Orthorhombic KFeAsO4 from first principles

The starting structure is that of NaCuPO4 (P212121), with Cu replaced by Fe, Na replaced by K, and P replaced by As.

Method
VASP relaxed the atoms and the lattice in PBE+U, with PBE PAW potentials (O, K_sv, Fe_pv, As), a 520 eV cutoff, Gaussian smearing of 0.05 eV, U = 5.3 eV on Fe d and 4×3×2 k-points along the computed cell's own vectors. r2SCAN was run once at that geometry, with no U, from the same starting spins. The spins are collinear and spin–orbit coupling is left out, so no moment has an orbital part. An atom's moment is the part within a sphere round it, so the atoms' moments needn't add up to the cell's. In a test, such moments on V to Ni lay typically 0.2 to 0.4 μB from measured ordered moments. In a test, a search of spin orders like the one below ended with antiparallel spins for three in four known antiferromagnets, and with parallel ones for seven in eight ferromagnets.

Computing times, on virtual CPUs of a shared Intel Xeon server
Method | k-points | Work | Runs | Total CPU time
PBE+U (VASP) | 4×3×2 | 1 cell of 28 atoms, relaxed | 8 | 8.5 h
r2SCAN (VASP) | 4×3×2 | 1 cell of 28 atoms, fixed geometry | 1 | 86 min
A total includes any relaxation, mostly from another method's geometry, and further runs for band edges, spin states, other properties or references, whose cells and meshes can differ.

The PBE+U formation energy is against the pure elements, each relaxed by the same method but with no U on Fe. It includes the fitted corrections of Wang et al. (2021) that the Materials Project uses: −0.687 eV for each O and −2.256 eV for each Fe. In a test on known compounds, such values lay typically 0.05 eV per atom from measured enthalpies, and over 0.18 in one case of ten. It doesn't show whether the crystal is stable against other compounds.

Structure
The crystal is orthorhombic (P212121). Its 28-atom cell in POSCAR format:
KFeAsO4
1.0
5.2643 0 0
0 8.5826 0
0 0 10.361
O K Fe As
16 4 4 4
Direct
0.9065 0.4883 0.2972
0.694 0.9617 0.3786
0.806 0.0383 0.8786
0.8255 0.595 0.0418
0.1745 0.095 0.4582
0.5935 0.5117 0.7972
0.3358 0.2105 0.9142
0.1642 0.7895 0.4142
0.306 0.4617 0.1214
0.194 0.5383 0.6214
0.0935 0.9883 0.2028
0.4065 0.0117 0.7028
0.6642 0.7105 0.5858
0.6745 0.405 0.5418
0.8358 0.2895 0.0858
0.3255 0.905 0.9582
0.9859 0.7325 0.8234
0.5141 0.2675 0.3234
0.0141 0.2325 0.6766
0.4859 0.7675 0.1766
0.5485 0.4105 0.9694
0.0485 0.0895 0.0306
0.4515 0.9105 0.5306
0.9515 0.5895 0.4694
0.0188 0.9635 0.3627
0.9812 0.4635 0.1373
0.5188 0.5365 0.6373
0.4812 0.0365 0.8627

Spin moments in μB, in the same order of atoms:
PBE+U: −0.02 0.02 −0.02 0.01 0.01 0.02 0.00 0.00 0.02 −0.02 −0.02 0.02 0.00 −0.01 0.00 −0.01 0.00 0.00 0.00 0.00 3.73 −3.73 3.73 −3.73 0.00 0.00 0.00 0.00
r2SCAN: −0.04 0.04 −0.04 0.02 0.02 0.04 0.00 0.00 0.04 −0.04 −0.04 0.04 0.00 −0.02 0.00 −0.02 0.00 0.00 0.00 0.00 3.62 −3.62 3.62 −3.62 −0.01 −0.01 0.01 0.01

Results
Net spin moment of the 28-atom cell: PBE+U gives 0.00 μB, r2SCAN gives 0.00 μB
Formation energy: PBE+U gives −1.886 eV/atom
Volume: PBE+U gives 16.72 Å³ per atom

In PBE+U the state given has antiparallel spins that cancel, and a gap at the computed k-points. Its spins started with sizes of 5 μB on Fe. The crystal was first relaxed from a start with parallel spins, and two other patterns of signs were then tried at that geometry. The lower lay 6 meV per atom of Fe below the first state, so it was relaxed in its turn and is the one given. The first had parallel spins, with a net moment of 16.00 μB for this cell. So small a difference leaves the true order open. The relaxation kept the symmetry of the atoms and their starting spins. Any distortions of under 0.02 Å were then averaged out.